Relaxed structures: MgZnSe2

Biaxial strain was applied to MgZnSe2 in the (0001) plane. Positive strain is tensile. Indices refer to the conventional cell of the ordered crystal (R-3m). On the cubic axes of the simpler crystal in which Mg and Zn aren't told apart, (0001) is of the type {111}. The atoms and the rest of the lattice relaxed, so that the only stress is the imposed one.

MgZnSe2 (R-3m), -1% biaxial strain in the (0001) plane, relaxed in PBE (VASP):
{"group": "R-3m", "cell": {"a": 3.812, "c": 18.954}, "sites": [["Mg", "3b", 0, 0, 0.5], ["Se", "6c", 0, 0, 0.2527], ["Zn", "3a", 0, 0, 0]]}

MgZnSe2 (R-3m), +1% biaxial strain in the (0001) plane, relaxed in PBE (VASP):
{"group": "R-3m", "cell": {"a": 3.889, "c": 18.727}, "sites": [["Mg", "3b", 0, 0, 0.5], ["Se", "6c", 0, 0, 0.2526], ["Zn", "3a", 0, 0, 0]]}

MgZnSe2 (R-3m), +2% biaxial strain in the (0001) plane, relaxed in PBE (VASP):
{"group": "R-3m", "cell": {"a": 3.927, "c": 18.615}, "sites": [["Mg", "3b", 0, 0, 0.5], ["Se", "6c", 0, 0, 0.2526], ["Zn", "3a", 0, 0, 0]]}

MgZnSe2 (R-3m), +2% biaxial strain in the (0001) plane, other dimensions held, relaxed in PBE (VASP):
{"group": "R-3m", "cell": {"a": 3.927, "c": 18.84}, "sites": [["Mg", "3b", 0, 0, 0.5], ["Se", "6c", 0, 0, 0.2527], ["Zn", "3a", 0, 0, 0]]}
